Relaxed structures: WSe2

One point defect at a time was put into a sheet of WSe2: W-on-Se antisite; W vacancy. The perfect cell has 36 atoms. Its lattice was held, and the atoms relaxed.

A neutral W-on-Se antisite in a sheet of WSe2, 36-atom cell, spin-polarized, relaxed in PBE (VASP):
36
Lattice="0 11.5065 0 -9.965 -5.7533 0 0 0 16.3674" pbc="T T F"
Se -6.686 -3.825 6.495
Se -8.316 -1.001 6.495
Se -4.975 -0.954 6.491
Se -1.631 -0.927 6.495
Se -6.643 1.918 6.477
Se -3.279 1.928 6.495
W 0 1.918 6.534
Se -8.334 4.826 6.495
Se -4.99 4.799 6.491
Se -1.648 4.753 6.495
Se -3.322 7.671 6.477
Se 0 7.662 6.491
W -8.313 -4.789 8.224
W -6.632 -1.911 8.181
W -8.297 0.951 8.166
W -4.979 0.969 8.166
W -1.652 0.964 8.224
W -6.654 3.833 8.166
W -3.333 3.842 8.181
W 0 3.825 8.224
W -4.986 6.722 8.166
W -1.668 6.704 8.166
W -3.311 9.587 8.166
W 0 9.576 8.181
Se -4.962 -0.947 9.844
Se -6.643 1.918 9.844
Se -5.003 4.806 9.844
Se 0 7.647 9.844
Se -3.322 7.671 9.844
Se -6.614 -3.812 9.883
Se -8.269 -0.946 9.883
Se -3.351 1.942 9.883
Se -8.31 4.757 9.883
Se -1.696 4.808 9.883
Se -1.655 10.51 9.883
Se 0 1.918 9.955

A neutral W vacancy in a sheet of WSe2, 36-atom cell, spin-polarized, relaxed in PBE (VASP):
35
Lattice="0 11.5065 0 -9.965 -5.7533 0 0 0 16.3674" pbc="T T F"
Se -6.61 -3.816 6.535
Se -8.304 -1.01 6.521
Se -4.943 -0.945 6.491
Se -1.616 -0.933 6.521
Se -9.957 1.876 6.491
Se -6.651 1.876 6.491
Se -3.354 1.945 6.491
Se -0.034 1.937 6.535
Se -8.304 4.755 6.535
Se -5.027 4.82 6.521
Se -1.701 4.809 6.491
Se -3.289 7.698 6.491
W -6.577 -1.915 8.184
W -3.294 -1.902 8.184
W -8.304 0.927 8.184
W -4.982 0.959 8.184
W -1.696 1.015 8.184
W -9.934 3.777 8.184
W -6.674 3.777 8.184
W -0.067 3.838 8.184
W -3.349 3.851 8.184
W -1.661 6.712 8.184
W -4.947 6.769 8.184
Se -6.61 -3.816 9.832
Se -8.304 -1.01 9.846
Se -1.616 -0.933 9.846
Se -0.034 1.937 9.832
Se -8.304 4.755 9.832
Se -5.027 4.82 9.846
Se -4.943 -0.945 9.877
Se -9.957 1.876 9.877
Se -6.651 1.876 9.877
Se -3.354 1.945 9.877
Se -1.701 4.809 9.877
Se -3.289 7.698 9.877
